Relaxed structures: In3Al2SbTe6

In In3Al2SbTe6, every Te atom was replaced by S or Se. Each began in the structure of In3Al2SbTe6, and the atoms and the lattice relaxed within its symmetry.

In3Al2SbTe6 (C2/m), relaxed in r2SCAN:
{"group": "C2/m", "cell": {"a": 7.407, "b": 12.744, "c": 7.998, "beta": 107.88}, "sites": [["Al", "4h", 0, 0.3324, 0.5], ["In", "2b", 0, 0.5, 0], ["In", "4g", 0, 0.1599, 0], ["Sb", "2c", 0, 0, 0.5], ["Te", "4i", 0.2123, 0.5, 0.7058], ["Te", "8j", 0.2475, 0.1786, 0.7126]]}

In3Al2SbTe6 (C2/m), relaxed in HSE12s:
{"group": "C2/m", "cell": {"a": 7.341, "b": 12.613, "c": 8.117, "beta": 107.39}, "sites": [["Al", "4h", 0, 0.3324, 0.5], ["In", "2b", 0, 0.5, 0], ["In", "4g", 0, 0.1589, 0], ["Sb", "2c", 0, 0, 0.5], ["Te", "4i", 0.2095, 0.5, 0.6997], ["Te", "8j", 0.246, 0.179, 0.707]]}

In3Al2SbS6 (C2/m), unstable to distortion according to a learned potential, relaxed in PBEsol:
{"group": "C2/m", "cell": {"a": 6.343, "b": 10.941, "c": 7.676, "beta": 105.91}, "sites": [["Al", "4h", 0, 0.3333, 0.5], ["In", "2b", 0, 0.5, 0], ["In", "4g", 0, 0.1546, 0], ["S", "4i", 0.1964, 0.5, 0.6823], ["S", "8j", 0.2448, 0.1831, 0.6895], ["Sb", "2c", 0, 0, 0.5]]}

In3Al2SbS6 (C2/m), unstable to distortion according to a learned potential, relaxed in HSE06:
{"group": "C2/m", "cell": {"a": 6.397, "b": 11.031, "c": 7.785, "beta": 105.77}, "sites": [["Al", "4h", 0, 0.3336, 0.5], ["In", "2b", 0, 0.5, 0], ["In", "4g", 0, 0.1567, 0], ["S", "4i", 0.1949, 0.5, 0.6786], ["S", "8j", 0.2429, 0.1831, 0.6846], ["Sb", "2c", 0, 0, 0.5]]}

In3Al2SbSe6 (C2/m), relaxed in PBEsol:
{"group": "C2/m", "cell": {"a": 6.701, "b": 11.522, "c": 7.838, "beta": 106.33}, "sites": [["Al", "4h", 0, 0.3325, 0.5], ["In", "2b", 0, 0.5, 0], ["In", "4g", 0, 0.1519, 0], ["Sb", "2c", 0, 0, 0.5], ["Se", "4i", 0.1998, 0.5, 0.6891], ["Se", "8j", 0.2465, 0.1822, 0.6988]]}

In3Al2SbSe6 (C2/m), relaxed in HSE12s:
{"group": "C2/m", "cell": {"a": 6.731, "b": 11.576, "c": 7.999, "beta": 106.03}, "sites": [["Al", "4h", 0, 0.3332, 0.5], ["In", "2b", 0, 0.5, 0], ["In", "4g", 0, 0.1538, 0], ["Sb", "2c", 0, 0, 0.5], ["Se", "4i", 0.1982, 0.5, 0.6838], ["Se", "8j", 0.2436, 0.1821, 0.6917]]}

In3Al2SbSe6 (C2/m), relaxed in HSE06:
{"group": "C2/m", "cell": {"a": 6.744, "b": 11.6, "c": 8.0, "beta": 106.07}, "sites": [["Al", "4h", 0, 0.3332, 0.5], ["In", "2b", 0, 0.5, 0], ["In", "4g", 0, 0.1541, 0], ["Sb", "2c", 0, 0, 0.5], ["Se", "4i", 0.1983, 0.5, 0.6844], ["Se", "8j", 0.2439, 0.1822, 0.692]]}
